Computed properties of CaCdP (C2/m)

CaCdP was built from CaZnP (C2/m) by replacing Zn by Cd.

Method
VASP relaxed the cell in HSE06, with PBE PAW potentials (P, Ca_sv, Cd), a 450 eV cutoff, Gaussian smearing of 0.02 eV, 25% exact exchange screened at 0.2 1/Å, and energies, forces and stresses corrected to twice the k-points along each axis by r2SCAN's change. That geometry also served for the hybrid HSE12 (VASP). A copy was also relaxed with r2SCAN (VASP) and the machine-learned potential PET-OMat-S.

Computing times, on virtual CPUs of a shared Intel Xeon server
Method | k-points | One run
HSE06 (VASP) | 3×3×2 | 3.7 min on 2 CPUs
r2SCAN (VASP) | 7×7×4 | 3.4 min on 4 CPUs
HSE12 (VASP) | 4×4×2 | 3.1 min on 8 CPUs
PET-OMat-S | n/a | under 1 s on 1 CPU
One run is the wall time to compute the 6-atom cell from scratch, at fixed geometry with those k-points, plus any analysis of its bands, orbitals and charges, which differs between methods. Semilocal runs correct the energies, forces and stresses of HSE06 (VASP) for a coarse k-mesh, and a single run's time leaves them out.

The formation energy's elemental references include orthorhombic P. Optical values are for the mean permittivity over polarisations, from direct transitions, broadened by 0.1 eV or more, and lack excitons, local fields and phonons. They have a k-mesh of their own (12×12×6), which can leave them a few per cent off. For HSE12 they come from the transitions of r2SCAN, all moved by the difference between the direct gaps, which can jump by a few tenths of an eV where that gap changes its k-point or its bands. For HSE06 they come from its own bands, often on a coarser mesh. The onset of absorption is not the band gap. In tests on known crystals, it was typically 23% too low in PBEsol and 8% too low in r2SCAN, but 9% too high with the hybrid HSE06. In tests on transparent crystals, the index at 589 nm was typically 11% too high in PBEsol and 6% too high in r2SCAN, and 3 or 4% off with the hybrid HSE06. In tests on known crystals, the index and extinction at 193 nm were typically 0.1 off, and at times 0.6. A method whose gap is too narrow can find absorption in a crystal that is really transparent at that wavelength. HSE12 is a refit of the screened hybrid HSE06, with more exact exchange. The HSE06 k-mesh is coarse, which can put its gap about 0.1 eV off.

Structure
Monoclinic, C2/m (No. 12), with a = 10.059 Å, b = 4.199 Å, c = 7.053 Å, β = 101.5°
P 4i (0.1792, 0, 0.727)
Ca 4i (0.1202, 0, 0.312)
Cd 4i (0.3782, 0, 0.068)

Stability
At 0 K, PBEsol in the program VASP finds no imaginary vibration at the zone centre.

Properties
Property | Method and value
Band gap (eV) | HSE06 gives 1.47, r2SCAN gives 1.23, HSE12 gives 1.65
Formation energy (eV/atom) | HSE06 gives −0.758, r2SCAN gives −0.832, PET-OMat-S gives −0.703
Volume per atom (Å³) | HSE06 gives 24.33, r2SCAN gives 24.23, PET-OMat-S gives 24.66
Onset of strong absorption (10 per μm), in eV | HSE06 gives 2.34, r2SCAN gives 2.02, HSE12 gives 2.56
Reflectance at 589 nm (%) | HSE06 gives 34.4, r2SCAN gives 41.0, HSE12 gives 32.0
Refractive index at 589 nm | HSE06 gives 3.83, r2SCAN gives 4.45, HSE12 gives 3.60
Extinction coefficient at 193 nm | HSE06 gives 1.86, r2SCAN gives 1.70, HSE12 gives 1.88
Bulk modulus (GPa) | PET-OMat-S gives 49

In HSE06 the gap is indirect.